Relaxed structures: Ag2MnSbSe4

The amount of Bi in Ag2MnSbSe4 was varied, by putting it in place of one Se atom (site 1 of 3) in cells of 32 and 16 atoms. In each cell the atoms and the lattice relaxed.

Bi substituting for Se (site 1 of 3) in Ag2MnSbSe4 (Pmn21), 6.25% Bi, spin-polarized, relaxed in PBEsol:
32
Lattice="0 -6.8691 -6.6777 0 7.0326 -6.8514 8.8277 0.0818 -6.7646" pbc="T T T"
Ag 6.625 1.471 -16.926
Se 4.551 -2.222 -14.375
Se 6.647 1.286 -14.328
Se 2.685 1.404 -14.307
Mn 4.671 2.516 -13.55
Ag 6.78 -1.205 -13.481
Ag 2.509 -1.025 -13.395
Se 0 2.441 -11.071
Se 4.399 2.477 -11.09
Se 4.429 -4.474 -11.003
Se 6.957 5.816 -10.993
Se 1.871 -1.135 -10.907
Se 6.953 -1.005 -10.921
Sb 4.47 4.979 -10.333
Sb 4.357 -1.972 -10.247
Ag 2.202 1.39 -10.162
Mn 0 -2.405 -10.076
Ag 6.565 1.462 -10.072
Bi 0 5.427 -7.968
Se 0 -2.566 -7.657
Se 4.277 -2.304 -7.611
Se 2.181 1.204 -7.564
Se 6.142 1.322 -7.542
Sb 0 -5.078 -6.867
Sb 0 2.557 -6.891
Mn 4.157 2.434 -6.786
Ag 2.048 -1.286 -6.717
Ag 6.319 -1.106 -6.631
Se 0 2.222 -4.274
Se 1.875 -1.087 -4.157
Mn 0 -2.286 -3.671
Ag 2.262 1.38 -3.307
